Fe2PtB2 (Cmcm)

The starting structure is that of Cr2IrB2 (Cmcm), with Cr replaced by Fe, and Ir replaced by Pt.

VASP relaxed the atoms and the lattice in PBE, with PBE PAW potentials (B, Fe_pv, Pt), a 520 eV cutoff, Gaussian smearing of 0.1 eV and 9×9×2 k-points along the computed cell's own vectors. The spins are collinear and spin–orbit coupling is left out, so no moment has an orbital part. An atom's moment is the part within a sphere round it, so the atoms' moments needn't add up to the cell's. In a test, such moments on V to Ni lay typically 0.2 to 0.4 μB from measured ordered moments. In a test, a search of spin orders like the one below ended with antiparallel spins for three in four known antiferromagnets, and with parallel ones for seven in eight ferromagnets.

Computing times, on virtual CPUs of a shared Intel Xeon server
Method | k-points | Work | Runs | Total CPU time
PBE (VASP) | 9×9×2 | 1 cell of 20 atoms, relaxed | 5 | 7.3 h
A total includes any relaxation, mostly from another method's geometry, and further runs for band edges, spin states, other properties or references, whose cells and meshes can differ.

The PBE formation energy is against the pure elements, each relaxed by the same method, and has no fitted corrections. In a test on known compounds, such values lay typically 0.05 eV per atom from measured enthalpies, and over 0.18 in one case of ten. It doesn't show whether the crystal is stable against other compounds.

The crystal is orthorhombic, Cmcm (No. 63), with a = 3.027 Å, b = 10.080 Å, c = 12.967 Å. These and the sites are of the conventional cell, and the computed one has 20 atoms.

Element | Site | Position | Spin moment in PBE (μB)
B | 8f | 0, 0.2011, 0.1221 | −0.06
B | 8f | 0, 0.3612, 0.1802 | −0.05
Fe | 8f | 0, 0.1759, 0.5605 | 1.97
Fe | 4c | 0, 0.0162, 3/4 | 2.19
Fe | 4c | 0, 0.7295, 1/4 | 1.35
Pt | 8f | 0, 0.5569, 0.0938 | 0.08

Property | Method and value
Net spin moment of the 20-atom cell | PBE gives 14.65 μB
Formation energy | PBE gives −0.268 eV/atom
Volume | PBE gives 9.89 Å³ per atom

In PBE the state given has parallel spins, and no gap or one of under 0.1 eV. Its spins started with sizes of 3 μB on Fe. The crystal was first relaxed from a start with parallel spins, and two other patterns of signs were then tried at that geometry. The first state is the one given. The nearest other had antiparallel spins that don't cancel, with a net moment of 7.81 μB for this cell, and lay 31 meV per atom of Fe above it. An order that wasn't tried may lie lower. The relaxation kept the symmetry of the atoms and their starting spins. Any distortions of under 0.02 Å were then averaged out.